Relaxed structures: Na2CuBi

In Na2CuBi, every Na atom was replaced by Li or K. Each began in the structure of Na2CuBi, and the atoms and the lattice relaxed within its symmetry.

Na2CuBi (Cmcm), relaxed in r2SCAN:
{"group": "Cmcm", "cell": {"a": 9.453, "b": 7.795, "c": 5.553}, "sites": [["Bi", "4c", 0, 0.2799, 0.75], ["Cu", "4a", 0, 0, 0], ["Na", "8g", 0.1774, 0.3479, 0.25]]}

Na2CuBi (Cmcm), relaxed in r2SCAN+D4:
{"group": "Cmcm", "cell": {"a": 9.398, "b": 7.764, "c": 5.53}, "sites": [["Bi", "4c", 0, 0.2811, 0.75], ["Cu", "4a", 0, 0, 0], ["Na", "8g", 0.1778, 0.3483, 0.25]]}

Na2CuBi (Cmcm), relaxed in r2SCAN50+SOC:
{"group": "Cmcm", "cell": {"a": 9.363, "b": 7.862, "c": 5.577}, "sites": [["Bi", "4c", 0, 0.2769, 0.75], ["Cu", "4a", 0, 0, 0], ["Na", "8g", 0.1757, 0.3533, 0.25]]}

Li2CuBi (Cmcm), relaxed in PBEsol:
{"group": "Cmcm", "cell": {"a": 8.233, "b": 7.311, "c": 5.103}, "sites": [["Bi", "4c", 0, 0.3087, 0.75], ["Cu", "4a", 0, 0, 0], ["Li", "8g", 0.1817, 0.3381, 0.25]]}

Li2CuBi (Cmcm), relaxed in HSE06:
{"group": "Cmcm", "cell": {"a": 8.272, "b": 7.476, "c": 5.183}, "sites": [["Bi", "4c", 0, 0.3033, 0.75], ["Cu", "4a", 0, 0, 0], ["Li", "8g", 0.1799, 0.343, 0.25]]}

K2CuBi (Cmcm), relaxed in PBEsol:
{"group": "Cmcm", "cell": {"a": 10.664, "b": 7.887, "c": 6.288}, "sites": [["Bi", "4c", 0, 0.2571, 0.75], ["Cu", "4a", 0, 0, 0], ["K", "8g", 0.1687, 0.3357, 0.25]]}

K2CuBi (Cmcm), relaxed in r2SCAN+D4:
{"group": "Cmcm", "cell": {"a": 10.662, "b": 7.949, "c": 6.333}, "sites": [["Bi", "4c", 0, 0.2552, 0.75], ["Cu", "4a", 0, 0, 0], ["K", "8g", 0.1681, 0.3378, 0.25]]}

K2CuBi (Cmcm), relaxed in HSE06:
{"group": "Cmcm", "cell": {"a": 10.761, "b": 8.082, "c": 6.404}, "sites": [["Bi", "4c", 0, 0.2533, 0.75], ["Cu", "4a", 0, 0, 0], ["K", "8g", 0.1687, 0.3419, 0.25]]}

K2CuBi (Cmcm), relaxed in r2SCAN50+SOC:
{"group": "Cmcm", "cell": {"a": 10.627, "b": 8.112, "c": 6.311}, "sites": [["Bi", "4c", 0, 0.2524, 0.75], ["Cu", "4a", 0, 0, 0], ["K", "8g", 0.1682, 0.3474, 0.25]]}
